Relaxed structures: MoFe2B4

Films of MoFe2B4 with (001) faces were cut to different thicknesses. Each has the bulk's composition, and bare surfaces. The in-plane lattice was held at the bulk's, and all atoms relaxed.

MoFe2B4 (Immm), spin-polarized, relaxed in PBEsol (GPAW):
{"group": "Immm", "cell": {"a": 2.963, "b": 3.069, "c": 12.522}, "sites": [["B", "4i", 0, 0, 0.3475], ["B", "4j", 0, 0.5, 0.0738], ["Fe", "4i", 0, 0, 0.184], ["Mo", "2b", 0, 0.5, 0.5]]}

The (001) surface of MoFe2B4 (Immm), 6.3 Å film, spin-polarized, relaxed in PBEsol (GPAW):
7
Lattice="3.069 0 0 0 2.9634 0 0 0 17.6024" pbc="T T F"
Fe 1.534 1.482 6.521
B 0 0 6.851
B 0 1.482 7.866
Mo 1.534 0 8.801
B 0 1.482 9.737
B 0 0 10.751
Fe 1.534 1.482 11.082

The (001) surface of MoFe2B4 (Immm), 12.5 Å film, spin-polarized, relaxed in PBEsol (GPAW):
14
Lattice="3.069 0 0 0 2.9634 0 0 0 23.8554" pbc="T T F"
Fe 1.534 1.482 6.517
B 0 0 6.842
B 0 1.482 7.862
Mo 1.534 0 8.804
B 0 1.482 9.721
B 0 0 10.706
Fe 1.534 1.482 11.101
Fe 0 0 12.754
B 1.534 1.482 13.15
B 1.534 0 14.134
Mo 0 1.482 15.051
B 1.534 0 15.994
B 1.534 1.482 17.013
Fe 0 0 17.339

The (001) surface of MoFe2B4 (Immm), 18.8 Å film, spin-polarized, relaxed in PBEsol (GPAW):
21
Lattice="3.069 0 0 0 2.9634 0 0 0 30.1084" pbc="T T F"
Fe 1.534 1.482 6.51
B 0 0 6.838
B 0 1.482 7.857
Mo 1.534 0 8.799
B 0 1.482 9.717
B 0 0 10.7
Fe 1.534 1.482 11.096
Fe 0 0 12.75
B 1.534 1.482 13.143
B 1.534 0 14.131
Mo 0 1.482 15.054
B 1.534 0 15.978
B 1.534 1.482 16.965
Fe 0 0 17.359
Fe 1.534 1.482 19.012
B 0 0 19.409
B 0 1.482 20.392
Mo 1.534 0 21.309
B 0 1.482 22.252
B 0 0 23.271
Fe 1.534 1.482 23.598
